Relaxed structures: BaSeS3

Films of BaSeS3 with (100) faces were cut to different thicknesses. Each has the bulk's composition, and bare surfaces. Indices refer to the conventional cell of the ordered crystal (P21/m). The in-plane lattice was held at the bulk's, and all atoms relaxed.

The (100) surface of BaSeS3 (P21/m), 5.4 Å film, relaxed in PBEsol (GPAW):
10
Lattice="6.6149 0 0 0 7.1873 0 0 0 16.7548" pbc="T T F"
S 4.961 6.668 6.872
S 3.377 3.452 7.012
S 6.546 3.452 7.012
Ba 1.654 6.145 7.318
Se 1.654 2.74 8.178
Se 4.961 0.896 8.577
Ba 4.961 4.678 9.437
S 0.069 0.184 9.743
S 3.238 0.184 9.743
S 1.654 4.155 9.883

The (100) surface of BaSeS3 (P21/m), 10.9 Å film, relaxed in PBEsol (GPAW):
20
Lattice="6.6149 0 0 0 7.1873 0 0 0 22.1886" pbc="T T F"
S 4.961 6.797 6.585
Ba 1.654 6.028 7.127
S 3.403 3.464 7.238
S 6.52 3.464 7.238
Se 1.654 2.573 8.23
Se 4.961 0.744 8.442
S 0.064 7.059 9.558
S 3.243 7.059 9.558
Ba 4.961 4.344 9.961
S 1.654 3.63 10.187
S 4.961 1.823 12.001
Ba 1.654 1.11 12.228
S 3.372 5.582 12.631
S 6.551 5.582 12.631
Se 1.654 4.709 13.747
Se 4.961 2.88 13.959
S 0.095 1.99 14.951
S 3.212 1.99 14.951
Ba 4.961 6.613 15.061
S 1.654 5.843 15.603

The (100) surface of BaSeS3 (P21/m), 16.3 Å film, relaxed in PBEsol (GPAW):
30
Lattice="6.6149 0 0 0 7.1873 0 0 0 27.6224" pbc="T T F"
S 4.961 6.99 6.474
Ba 1.654 6.17 7.006
S 3.405 3.627 7.266
S 6.517 3.627 7.266
Se 1.654 2.712 8.231
Se 4.961 0.832 8.39
S 0.075 7.114 9.463
S 3.232 7.114 9.463
Ba 4.961 4.434 10.03
S 1.654 3.665 10.239
S 4.961 1.853 11.977
Ba 1.654 1.035 12.139
S 3.413 5.563 12.736
S 6.509 5.563 12.736
Se 1.654 4.558 13.616
Se 4.961 2.713 14.007
S 0.106 1.709 14.886
S 3.202 1.709 14.886
Ba 4.961 6.236 15.484
S 1.654 5.418 15.645
S 4.961 3.606 17.383
Ba 1.654 2.838 17.592
S 3.382 0.157 18.16
S 6.54 0.157 18.16
Se 1.654 6.44 19.233
Se 4.961 4.559 19.391
S 0.098 3.644 20.356
S 3.209 3.644 20.356
Ba 4.961 1.101 20.616
S 1.654 0.281 21.148

The (100) surface of BaSeS3 (P21/m), 21.7 Å film, relaxed in PBEsol (GPAW):
40
Lattice="6.6149 0 0 0 7.1873 0 0 0 33.0563" pbc="T T F"
S 4.961 6.958 6.465
Ba 1.654 6.153 6.999
S 3.406 3.613 7.27
S 6.516 3.613 7.27
Se 1.654 2.708 8.245
Se 4.961 0.827 8.366
S 0.076 7.121 9.45
S 3.232 7.121 9.45
Ba 4.961 4.452 10.029
S 1.654 3.686 10.241
S 4.961 1.863 11.954
Ba 1.654 1.047 12.123
S 3.416 5.584 12.741
S 6.507 5.584 12.741
Se 1.654 4.582 13.619
Se 4.961 2.738 13.975
S 0.105 1.738 14.86
S 3.202 1.738 14.86
Ba 4.961 6.278 15.508
S 1.654 5.438 15.653
S 4.961 3.651 17.404
Ba 1.654 2.811 17.549
S 3.413 0.164 18.196
S 6.51 0.164 18.196
Se 1.654 6.351 19.082
Se 4.961 4.507 19.437
S 0.108 3.505 20.315
S 3.199 3.505 20.315
Ba 4.961 0.855 20.933
S 1.654 0.039 21.103
S 4.961 5.403 22.816
Ba 1.654 4.637 23.028
S 3.383 1.968 23.606
S 6.539 1.968 23.606
Se 1.654 1.075 24.69
Se 4.961 6.381 24.812
S 0.099 5.476 25.786
S 3.209 5.476 25.786
Ba 4.961 2.936 26.057
S 1.654 2.131 26.591
